Computed properties of In4AlGaN4Sb2 (P1)

This crystal was modelled from In2AlAs2Sb (Cm; itself made from InAs by substitution) by replacing 50% of the Al by Ga in an ordered pattern, then replacing As by N.

Method
r2SCAN: meta-GGA DFT (our DFT code), gave the structure
PBEsol: plane-wave DFT (our DFT code), relaxed for itself
MACE-MPA-0: machine-learned potential, relaxed for itself

Computing times, on virtual CPUs of a shared AMD EPYC server
Method | k-points | One run
r2SCAN (our DFT code) | 5×4×5 | 2.5 min on 1 CPU
PBEsol (our DFT code) | 5×4×5 | 81 s on 1 CPU
r2SCAN+SOC (our DFT code) | 5×4×5 | 3.2 min on 2 CPUs
TASK (VASP) | 5×4×5 | not given
M06-SX (VASP) | 3×3×3 | not given
HSE06 (VASP) | 3×3×3 | not given
MACE-MPA-0 | n/a | under 1 s on 1 CPU
One run is the wall time to compute the 12-atom cell from scratch, at fixed geometry with those k-points, plus any analysis of its bands, orbitals and charges, which differs between methods.

The cell's proportions changed by 23% as it relaxed. The density of states is a broadened average over interpolated bands, and can be 20% or more from the value at the Fermi level itself.

Properties
Property | r2SCAN | PBEsol | MACE-MPA-0
Formation energy (eV/atom) | −0.135 | −0.074 | −0.082
Volume per atom (Å³) | 18.32 | 18.12 | 18.54
Bulk modulus (GPa) | n/a | n/a | 84
Density of states within 0.4 eV of E_F (states/eV per atom) | 0.20 | 0.22 | n/a
Highest phonon at Γ (cm⁻¹) | 712 | 698 | 586

It has no band gap in r2SCAN.

Stability
At 0 K, r2SCAN finds no imaginary vibration at the zone centre.

Structure
The crystal is triclinic (P1). Its primitive cell in fractional coordinates:
a, b, c = 6.353, 6.352, 6.775 Å; α, β, γ = 100.09°, 64.41°, 116.92°
Ga 0.3112 0.1509 0.0785
Al 0.8094 0.6513 0.0786
N 0.9835 0.986 0.0407
N 0.4935 0.4964 0.0428
N 0.844 0.5182 0.2782
N 0.3383 0.0157 0.2919
In 0.2292 0.6446 0.2509
In 0.7303 0.1465 0.2496
In 0.6283 0.5413 0.6586
In 0.1228 0.0455 0.6622
Sb 0.6282 0.0255 0.6842
Sb 0.1313 0.5281 0.6839